Relaxed structures: ZrSnSe4

Biaxial strain was applied to ZrSnSe4 in the (0001) plane. Positive strain is tensile. The atoms and the rest of the lattice relaxed, so that the only stress is the imposed one.

ZrSnSe4 (P-3m1), relaxed in PBE+D3(BJ) (GPAW):
{"group": "P-3m1", "cell": {"a": 3.781, "c": 12.064}, "sites": [["Se", "2d", "1/3", "2/3", 0.3694], ["Se", "2d", "1/3", "2/3", 0.8668], ["Sn", "1a", 0, 0, 0], ["Zr", "1b", 0, 0, 0.5]]}

ZrSnSe4 (P-3m1), -2% biaxial strain in the (0001) plane, relaxed in r2SCAN+D3(BJ) (VASP):
{"group": "P-3m1", "cell": {"a": 3.729, "c": 12.532}, "sites": [["Se", "2d", "1/3", "2/3", 0.3729], ["Se", "2d", "1/3", "2/3", 0.8719], ["Sn", "1a", 0, 0, 0], ["Zr", "1b", 0, 0, 0.5]]}

ZrSnSe4 (P-3m1), -2% biaxial strain in the (0001) plane, relaxed in PBE+D3(BJ) (GPAW):
{"group": "P-3m1", "cell": {"a": 3.706, "c": 12.203}, "sites": [["Se", "2d", "1/3", "2/3", 0.368], ["Se", "2d", "1/3", "2/3", 0.8662], ["Sn", "1a", 0, 0, 0], ["Zr", "1b", 0, 0, 0.5]]}

ZrSnSe4 (P-3m1), -1% biaxial strain in the (0001) plane, relaxed in r2SCAN+D3(BJ) (VASP):
{"group": "P-3m1", "cell": {"a": 3.767, "c": 12.464}, "sites": [["Se", "2d", "1/3", "2/3", 0.3735], ["Se", "2d", "1/3", "2/3", 0.8722], ["Sn", "1a", 0, 0, 0], ["Zr", "1b", 0, 0, 0.5]]}

ZrSnSe4 (P-3m1), -1% biaxial strain in the (0001) plane, relaxed in PBE+D3(BJ) (GPAW):
{"group": "P-3m1", "cell": {"a": 3.744, "c": 12.133}, "sites": [["Se", "2d", "1/3", "2/3", 0.3687], ["Se", "2d", "1/3", "2/3", 0.8665], ["Sn", "1a", 0, 0, 0], ["Zr", "1b", 0, 0, 0.5]]}

ZrSnSe4 (P-3m1), +1% biaxial strain in the (0001) plane, relaxed in r2SCAN+D3(BJ) (VASP):
{"group": "P-3m1", "cell": {"a": 3.843, "c": 12.315}, "sites": [["Se", "2d", "1/3", "2/3", 0.3748], ["Se", "2d", "1/3", "2/3", 0.8727], ["Sn", "1a", 0, 0, 0], ["Zr", "1b", 0, 0, 0.5]]}

ZrSnSe4 (P-3m1), +1% biaxial strain in the (0001) plane, relaxed in PBE+D3(BJ) (GPAW):
{"group": "P-3m1", "cell": {"a": 3.819, "c": 11.99}, "sites": [["Se", "2d", "1/3", "2/3", 0.37], ["Se", "2d", "1/3", "2/3", 0.867], ["Sn", "1a", 0, 0, 0], ["Zr", "1b", 0, 0, 0.5]]}

ZrSnSe4 (P-3m1), +2% biaxial strain in the (0001) plane, relaxed in r2SCAN+D3(BJ) (VASP):
{"group": "P-3m1", "cell": {"a": 3.881, "c": 12.236}, "sites": [["Se", "2d", "1/3", "2/3", 0.3754], ["Se", "2d", "1/3", "2/3", 0.8729], ["Sn", "1a", 0, 0, 0], ["Zr", "1b", 0, 0, 0.5]]}

ZrSnSe4 (P-3m1), +2% biaxial strain in the (0001) plane, relaxed in PBE+D3(BJ) (GPAW):
{"group": "P-3m1", "cell": {"a": 3.857, "c": 11.911}, "sites": [["Se", "2d", "1/3", "2/3", 0.3706], ["Se", "2d", "1/3", "2/3", 0.8672], ["Sn", "1a", 0, 0, 0], ["Zr", "1b", 0, 0, 0.5]]}

ZrSnSe4 (P-3m1), +2% biaxial strain in the (0001) plane, other dimensions held, relaxed in r2SCAN+D3(BJ) (VASP):
{"group": "P-3m1", "cell": {"a": 3.881, "c": 12.387}, "sites": [["Se", "2d", "1/3", "2/3", 0.3768], ["Se", "2d", "1/3", "2/3", 0.8742], ["Sn", "1a", 0, 0, 0], ["Zr", "1b", 0, 0, 0.5]]}

ZrSnSe4 (P-3m1), +2% biaxial strain in the (0001) plane, other dimensions held, relaxed in PBE+D3(BJ) (GPAW):
{"group": "P-3m1", "cell": {"a": 3.857, "c": 12.071}, "sites": [["Se", "2d", "1/3", "2/3", 0.3721], ["Se", "2d", "1/3", "2/3", 0.8687], ["Sn", "1a", 0, 0, 0], ["Zr", "1b", 0, 0, 0.5]]}
